Magnetic moments of CaFe6Ni3As5 (P63/mmc)

The starting structure is that of BaNi9As5 (P63/mmc), with the Ni on one of its sites replaced by Fe, and Ba replaced by Ca.

VASP relaxed the atoms and the lattice in PBE, with PBE PAW potentials (Ca_pv, Fe_pv, Ni_pv, As), a 520 eV cutoff, Gaussian smearing of 0.1 eV and 5×5×3 k-points along the computed cell's own vectors. The spins are collinear and spin–orbit coupling is left out, so no moment has an orbital part. An atom's moment is the part within a sphere round it, so the atoms' moments needn't add up to the cell's. In a test, such moments on V to Ni lay typically 0.2 to 0.4 μB from measured ordered moments. In a test, a search of spin orders like the one below ended with antiparallel spins for three in four known antiferromagnets, and with parallel ones for seven in eight ferromagnets.

Computing times, on virtual CPUs of a shared Intel Xeon server
Method | k-points | Work | Runs | Total CPU time
PBE (VASP) | 5×5×3 | 1 cell of 30 atoms, relaxed | 8 | 13 h
A total includes any relaxation, mostly from another method's geometry, and further runs for band edges, spin states, other properties or references, whose cells and meshes can differ.

The PBE formation energy is against the pure elements, each relaxed by the same method, and has no fitted corrections. In a test on known compounds, such values lay typically 0.05 eV per atom from measured enthalpies, and over 0.18 in one case of ten. It doesn't show whether the crystal is stable against other compounds.

The crystal is hexagonal (P63/mmc). Its 30-atom cell in JSON:
{"lattice_angstrom": [[6.9602, 0.0, 0.0], [-3.4801, 6.0277, 0.0], [0.0, 0.0, 10.6354]], "species": ["Ca", "Ca", "Fe", "Fe", "Fe", "Fe", "Fe", "Fe", "Fe", "Fe", "Fe", "Fe", "Fe", "Fe", "Ni", "Ni", "Ni", "Ni", "Ni", "Ni", "As", "As", "As", "As", "As", "As", "As", "As", "As", "As"], "fractional": [[0.0, 0.0, 0.5], [0.0, 0.0, 0.0], [0.4621, 0.9242, 0.608], [0.5379, 0.4621, 0.108], [0.9242, 0.4621, 0.108], [0.0758, 0.5379, 0.608], [0.4621, 0.5379, 0.608], [0.5379, 0.4621, 0.392], [0.9242, 0.4621, 0.392], [0.5379, 0.0758, 0.108], [0.5379, 0.0758, 0.392], [0.4621, 0.9242, 0.892], [0.4621, 0.5379, 0.892], [0.0758, 0.5379, 0.892], [0.7923, 0.5847, 0.75], [0.2077, 0.7923, 0.25], [0.5847, 0.7923, 0.25], [0.4153, 0.2077, 0.75], [0.7923, 0.2077, 0.75], [0.2077, 0.4153, 0.25], [0.1634, 0.3267, 0.75], [0.8366, 0.1634, 0.25], [0.3267, 0.1634, 0.25], [0.6733, 0.8366, 0.75], [0.1634, 0.8366, 0.75], [0.8366, 0.6733, 0.25], [0.6667, 0.3333, 0.5648], [0.3333, 0.6667, 0.0648], [0.3333, 0.6667, 0.4352], [0.6667, 0.3333, 0.9352]]}

Spin moments in μB, in the same order of atoms:
PBE: −0.06 0.06 2.02 −2.02 −2.02 2.02 2.02 2.02 2.02 −2.02 2.02 −2.02 −2.02 −2.02 0.00 0.00 0.00 0.00 0.00 0.00 0.00 0.00 0.00 0.00 0.00 0.00 −0.05 0.05 −0.05 0.05

Property | Method and value
Net spin moment of the 30-atom cell | PBE gives 0.00 μB
Formation energy | PBE gives −0.250 eV/atom
Volume | PBE gives 14.87 Å³ per atom

In PBE the state given has antiparallel spins that cancel, and no gap or one of under 0.1 eV. Its spins started with sizes of 3 μB on Fe. The crystal was first relaxed from a start with parallel spins, and two other patterns of signs were then tried at that geometry. The lower lay 23 meV per atom of Fe below the first state, so it was relaxed in its turn and is the one given. The first had parallel spins, with a net moment of 23.96 μB for this cell. An order that wasn't tried may lie lower. The relaxation kept the symmetry of the atoms and their starting spins. Any distortions of under 0.02 Å were then averaged out.